Computed properties of Au4AgSn (Cmmm)

Au4AgSn was modelled from Au4AgIn (Cmmm) by replacing In by Sn.

We optimised the atoms and lattice with plane-wave r2SCAN, keeping the symmetry. For comparison we relaxed it with the hybrid HSE06, PBEsol and the machine-learned potential PET-MAD-S 1.6.

Computing times, on virtual CPUs of a shared AMD EPYC server
Method | k-points | One run
r2SCAN | 9×9×8 | 82 s on 1 CPU
PBEsol | 9×9×8 | 53 s on 1 CPU
HISS | 7×7×7 | 55 s on 6 CPUs
HSE06 | 7×7×7 | 60 s on 6 CPUs
PET-MAD-S 1.6 | n/a | under 1 s on 1 CPU
One run is the wall time to compute the 6-atom cell from scratch, at fixed geometry with those k-points, plus any analysis of its bands, orbitals and charges, which differs between methods.

A machine-learned potential finds that this structure, once disturbed, distorts and gains at least 11 meV per atom. HSE06 tends to make a metal's bands too wide and its moments too large, so a GGA is often nearer to measurement. The density of states is a broadened average over interpolated bands, and can be 20% or more from the value at the Fermi level itself. A review of the runs doubts the density of states from HISS and HSE06, as the k-mesh, or the interpolation on it, may be too coarse.

data_Au4AgSn
_symmetry_space_group_name_H-M 'Cmmm'
_symmetry_Int_Tables_number 65
_cell_length_a 5.046
_cell_length_b 8.835
_cell_length_c 4.999
_cell_angle_alpha 90
_cell_angle_beta 90
_cell_angle_gamma 90
loop_
_atom_site_label
_atom_site_fract_x
_atom_site_fract_y
_atom_site_fract_z
Ag1 0 0 0
Sn1 0 0.5 0.5
Au1 0 0.3322 0
Au2 0 0.165 0.5

Method | Formation energy (eV/atom) | Volume per atom (Å³) | Density of states at E_F (states/eV per atom) | Highest phonon at Γ (cm⁻¹)
r2SCAN | −0.029 | 18.57 | 0.30 | n/a
HSE06 | −0.051 | 18.48 | 0.22 | n/a
PBEsol | −0.061 | 17.98 | 0.30 | 149
PET-MAD-S 1.6 | −0.007 | 18.84 | n/a | 132

It has no band gap in r2SCAN. It has none in HISS or HSE06 either.

At 0 K, PBEsol finds it unstable, with imaginary vibration at the zone centre (down to 31i cm⁻¹).